Crystal record: Cr6PAs3 (Cmc21)

The starting structure is that of Mn3As2 (Cmc21), with Mn replaced by Cr, and the As on one of its sites replaced by P.

VASP relaxed the atoms and the lattice in PBE, with PBE PAW potentials (P, Cr_pv, As), a 520 eV cutoff, Gaussian smearing of 0.1 eV and 7×7×2 k-points along the computed cell's own vectors. The spins are collinear and spin–orbit coupling is left out, so no moment has an orbital part. An atom's moment is the part within a sphere round it, so the atoms' moments needn't add up to the cell's. In a test, such moments on V to Ni lay typically 0.2 to 0.4 μB from measured ordered moments. In a test, a search of spin orders like the one below ended with antiparallel spins for three in four known antiferromagnets, and with parallel ones for seven in eight ferromagnets.

Computing times, on virtual CPUs of a shared server
Method | k-points | Work | Runs | Total CPU time
PBE (VASP) | 7×7×2 | 1 cell of 20 atoms, relaxed | 10 | 57 h
A total includes any relaxation, mostly from another method's geometry, and further runs for band edges, spin states, other properties or references, whose cells and meshes can differ.

The PBE formation energy is against the pure elements, each relaxed by the same method, and has no fitted corrections. In a test on known compounds, such values lay typically 0.05 eV per atom from measured enthalpies, and over 0.18 in one case of ten. It doesn't show whether the crystal is stable against other compounds.

The crystal is orthorhombic (Cmc21). Its 20-atom cell in extended XYZ format, in Å:
20
Lattice="-3.5113 0 0 -1.7556 6.4473 0 0 0 -12.4288" pbc="T T T"
P -3.511 3.527 -6.732
P -1.756 2.92 -0.518
Cr -3.511 2.243 -11.441
Cr -1.756 0.715 -1.469
Cr -1.756 6.123 -9.657
Cr -3.511 2.854 -2.14
Cr -3.511 4.597 -0.049
Cr -1.756 3.593 -8.355
Cr -3.511 1.48 -7.908
Cr -1.756 1.85 -6.263
Cr -1.756 4.204 -5.227
Cr -3.511 0.325 -3.443
Cr -1.756 4.967 -1.694
Cr -3.511 5.732 -7.684
As -3.511 4.979 -3.442
As -3.511 4.366 -9.975
As -1.756 1.468 -9.656
As -1.756 6.375 -12.188
As -1.756 2.081 -3.761
As -3.511 0.072 -5.973

Spin moments in μB, in the same order of atoms:
PBE: −0.07 −0.07 2.45 2.01 −1.74 1.66 −1.49 1.66 1.17 −1.49 2.45 −1.74 1.17 2.01 −0.04 −0.03 −0.04 −0.04 −0.03 −0.04

Property | Method and value
Net spin moment of the 20-atom cell | PBE gives 8.01 μB
Formation energy | PBE gives −0.119 eV/atom
Volume | PBE gives 14.07 Å³ per atom

In PBE the state given has antiparallel spins that don't cancel, and no gap or one of under 0.1 eV. Its spins started with sizes of 3 μB on Cr. The crystal was first relaxed from a start with parallel spins, and two other patterns of signs were then tried at that geometry. The first state is the one given. The nearest other had antiparallel spins that don't cancel, with a net moment of 3.86 μB for this cell, and lay 18 meV per atom of Cr above it. An order that wasn't tried may lie lower. The relaxation kept the symmetry of the atoms and their starting spins. Any distortions of under 0.02 Å were then averaged out.